Relaxed structures: IrTe2

In IrTe2, a fraction x of the Te atoms was replaced by Se. Every composition used one cell of 9 atoms with 6 of these sites, and the atoms and the lattice relaxed.

IrTe2 (C2/m), relaxed in PBEsol (GPAW):
{"group": "C2/m", "cell": {"a": 19.919, "b": 4.012, "c": 5.27, "beta": 90.74}, "sites": [["Ir", "2c", 0, 0, 0.5], ["Ir", "4i", 0.1597, 0.5, 0], ["Te", "4i", 0.0447, 0.5, 0.2231], ["Te", "4i", 0.1213, 0, 0.7131], ["Te", "4i", 0.2202, 0, 0.2442]]}

Ir3Te5Se (Cm), relaxed in PBEsol (GPAW):
{"group": "Cm", "cell": {"a": 19.672, "b": 3.97, "c": 5.22, "beta": 91.65}, "sites": [["Ir", "2a", 0.0026, 0, 0.5089], ["Ir", "2a", 0.1581, 0.5, 0.9858], ["Ir", "2a", 0.3393, 0, 0.9987], ["Se", "2a", 0.1204, 0, 0.7176], ["Te", "2a", 0.0471, 0.5, 0.2312], ["Te", "2a", 0.2185, 0, 0.2358], ["Te", "2a", 0.2778, 0.5, 0.7459], ["Te", "2a", 0.3794, 0.5, 0.2912], ["Te", "2a", 0.4567, 0, 0.785]]}

Ir3Te2Se4 (Cm), relaxed in PBEsol (GPAW):
{"group": "Cm", "cell": {"a": 18.994, "b": 3.843, "c": 5.035, "beta": 91.84}, "sites": [["Ir", "2a", 0.0029, 0, 0.4825], ["Ir", "2a", 0.1589, 0.5, 0.9932], ["Ir", "2a", 0.34, 0, 0.0088], ["Se", "2a", 0.045, 0.5, 0.2057], ["Se", "2a", 0.121, 0, 0.7079], ["Se", "2a", 0.2777, 0.5, 0.7764], ["Se", "2a", 0.3794, 0.5, 0.2867], ["Te", "2a", 0.2188, 0, 0.2689], ["Te", "2a", 0.4563, 0, 0.7699]]}

Ir3TeSe5 (Cm), relaxed in PBEsol (GPAW):
{"group": "Cm", "cell": {"a": 18.743, "b": 3.799, "c": 5.02, "beta": 91.55}, "sites": [["Ir", "2a", 0.0024, 0, 0.4902], ["Ir", "2a", 0.1604, 0.5, 0.9915], ["Ir", "2a", 0.3372, 0, 0.0137], ["Se", "2a", 0.0462, 0.5, 0.2127], ["Se", "2a", 0.1237, 0, 0.7053], ["Se", "2a", 0.218, 0, 0.241], ["Se", "2a", 0.2787, 0.5, 0.7671], ["Se", "2a", 0.3771, 0.5, 0.2952], ["Te", "2a", 0.4562, 0, 0.7833]]}

IrSe2 (C2/m), relaxed in PBEsol (GPAW):
{"group": "C2/m", "cell": {"a": 18.552, "b": 3.751, "c": 4.913, "beta": 90.3}, "sites": [["Ir", "2c", 0, 0, 0.5], ["Ir", "4i", 0.1595, 0.5, 0.9945], ["Se", "4i", 0.0429, 0.5, 0.2144], ["Se", "4i", 0.1224, 0, 0.7049], ["Se", "4i", 0.2194, 0, 0.2431]]}
